Magnetic moments of Na4V7NiO16 (Pm)

The starting structure is that of NaV2O4 (Pm), with the V on one of its sites replaced by Ni.

VASP relaxed the atoms and the lattice in PBE+U, with PBE PAW potentials (O, Na_pv, V_pv, Ni_pv), a 520 eV cutoff, Gaussian smearing of 0.05 eV, U = 3.25 eV on V d, U = 6.2 eV on Ni d and 3×8×2 k-points along the computed cell's own vectors. r2SCAN was run once at that geometry, with no U, from the same starting spins. The spins are collinear and spin–orbit coupling is left out, so no moment has an orbital part. An atom's moment is the part within a sphere round it, so the atoms' moments needn't add up to the cell's. In a test, such moments on V to Ni lay typically 0.2 to 0.4 μB from measured ordered moments. In a test, a search of spin orders like the one below ended with antiparallel spins for three in four known antiferromagnets, and with parallel ones for seven in eight ferromagnets.

Computing times, on virtual CPUs of a shared server
Method | k-points | Work | Runs | Total CPU time
PBE+U (VASP) | 3×8×2 | 1 cell of 28 atoms, relaxed | 14 | 38 h
r2SCAN (VASP) | 3×8×2 | 1 cell of 28 atoms, fixed geometry | 1 | 3.2 h
A total includes any relaxation, mostly from another method's geometry, and further runs for band edges, spin states, other properties or references, whose cells and meshes can differ.

The PBE+U formation energy is against the pure elements, each relaxed by the same method but with no U on V or Ni. It includes the fitted corrections of Wang et al. (2021) that the Materials Project uses: −0.687 eV for each O, −1.700 eV for each V and −2.541 eV for each Ni. In a test on known compounds, such values lay typically 0.05 eV per atom from measured enthalpies, and over 0.18 in one case of ten. It doesn't show whether the crystal is stable against other compounds.

The crystal is monoclinic (Pm). Its 28-atom cell in POSCAR format:
Na4V7NiO16
1.0
9.1165 0 0.0507
0 3.0239 0
0.015 0 10.7849
O Na V Ni
16 4 7 1
Direct
0.4887 0 0.79
0.9837 0 0.7097
0.0084 0.5 0.2856
0.5189 0.5 0.2111
0.424 0.5 0.5769
0.5707 0 0.4245
0.0724 0 0.0858
0.9219 0.5 0.9361
0.1091 0.5 0.5141
0.8876 0 0.4807
0.3926 0 0.0205
0.614 0.5 0.9826
0.721 0.5 0.6479
0.2756 0 0.3492
0.7869 0 0.1462
0.2267 0.5 0.8528
0.2546 0.5 0.1498
0.7505 0.5 0.3489
0.2433 0 0.6535
0.7512 0 0.8481
0.4289 0.5 0.3923
0.0745 0 0.391
0.921 0.5 0.6063
0.4195 0.5 0.8927
0.5669 0 0.6091
0.9354 0.5 0.102
0.5796 0 0.1041
0.0728 0 0.8882

Spin moments in μB, in the same order of atoms:
PBE+U: −0.03 0.00 −0.04 −0.03 −0.02 −0.03 0.03 −0.01 −0.02 −0.02 −0.03 −0.02 −0.07 −0.07 −0.04 −0.03 0.00 0.00 0.00 0.00 1.88 1.12 1.12 1.10 1.88 1.08 1.08 1.77
r2SCAN: −0.04 0.00 −0.04 −0.04 −0.03 −0.03 0.06 0.01 −0.02 −0.02 −0.02 −0.01 −0.08 −0.08 −0.04 −0.01 0.00 0.00 0.00 0.00 1.76 1.19 1.17 1.12 1.75 1.09 1.14 1.62

Net spin moment of the 28-atom cell: PBE+U gives 11.00 μB, r2SCAN gives 11.00 μB
Formation energy: PBE+U gives −2.342 eV/atom
Volume: PBE+U gives 10.62 Å³ per atom

In PBE+U the state given has parallel spins, and a gap at the computed k-points. Its spins started with sizes of 3 μB on V and 3 μB on Ni. The crystal was first relaxed from a start with parallel spins, and two other patterns of signs were then tried at that geometry. The first state is the one given. The nearest other had antiparallel spins that don't cancel, with a net moment of 1.00 μB for this cell, and lay 3 meV per atom of Ni or V above it. So small a difference leaves the true order open. The relaxation kept the symmetry of the atoms and their starting spins. Any distortions of under 0.02 Å were then averaged out.